Relaxed structures: KAlSiO4

Biaxial strain was applied to KAlSiO4 in the (11-20) plane. Positive strain is tensile. The atoms and the rest of the lattice relaxed, so that the only stress is the imposed one.

KAlSiO4 (P63), -1% biaxial strain in the (11-20) plane, relaxed in PBEsol (VASP):
{"group": "P2_1", "cell": {"a": 5.127, "b": 8.719, "c": 5.127, "beta": 119.21}, "sites": [["Al", "2a", 0.3349, 0.0483, 0.6686], ["K", "2a", 0.0029, 0.7422, 0.9977], ["O", "2a", 0.0095, 0.4892, 0.6266], ["O", "2a", 0.3317, 0.2468, 0.6672], ["O", "2a", 0.3665, 0.4904, 0.3823], ["O", "2a", 0.3913, 0.9912, 0.0196], ["Si", "2a", 0.3298, 0.4325, 0.6651]]}

KAlSiO4 (P63), -2% biaxial strain in the (11-20) plane, relaxed in PBEsol (VASP):
{"group": "P2_1", "cell": {"a": 5.096, "b": 8.631, "c": 5.097, "beta": 118.39}, "sites": [["Al", "2a", 0.3375, 0.0471, 0.6714], ["K", "2a", 0.0057, 0.7415, 0.9955], ["O", "2a", 0.0029, 0.488, 0.6254], ["O", "2a", 0.3305, 0.2465, 0.6676], ["O", "2a", 0.3586, 0.4909, 0.3758], ["O", "2a", 0.3959, 0.9933, 0.0259], ["Si", "2a", 0.3254, 0.4333, 0.6628]]}

KAlSiO4 (P63), -3% biaxial strain in the (11-20) plane, relaxed in PBEsol (VASP):
{"group": "P2_1", "cell": {"a": 5.064, "b": 8.543, "c": 5.071, "beta": 117.54}, "sites": [["Al", "2a", 0.3448, 0.0458, 0.6769], ["K", "2a", 0.0083, 0.7409, 0.9926], ["O", "2a", 0.0101, 0.9837, 0.3805], ["O", "2a", 0.3304, 0.2463, 0.6659], ["O", "2a", 0.345, 0.4922, 0.3656], ["O", "2a", 0.4077, 0.9976, 0.0362], ["Si", "2a", 0.3165, 0.4341, 0.657]]}

KAlSiO4 (P63), -3% biaxial strain in the (11-20) plane, other dimensions held, relaxed in PBEsol (VASP):
{"group": "P2_1", "cell": {"a": 5.042, "b": 8.543, "c": 5.042, "beta": 118.48}, "sites": [["Al", "2a", 0.325, 0.954, 0.6588], ["K", "2a", 0.0046, 0.259, 0.9943], ["O", "2a", 0.0318, 0.5035, 0.3928], ["O", "2a", 0.3338, 0.7538, 0.6665], ["O", "2a", 0.3627, 0.0091, 0.3461], ["O", "2a", 0.3722, 0.5141, 0.0012], ["Si", "2a", 0.3415, 0.566, 0.6773]]}
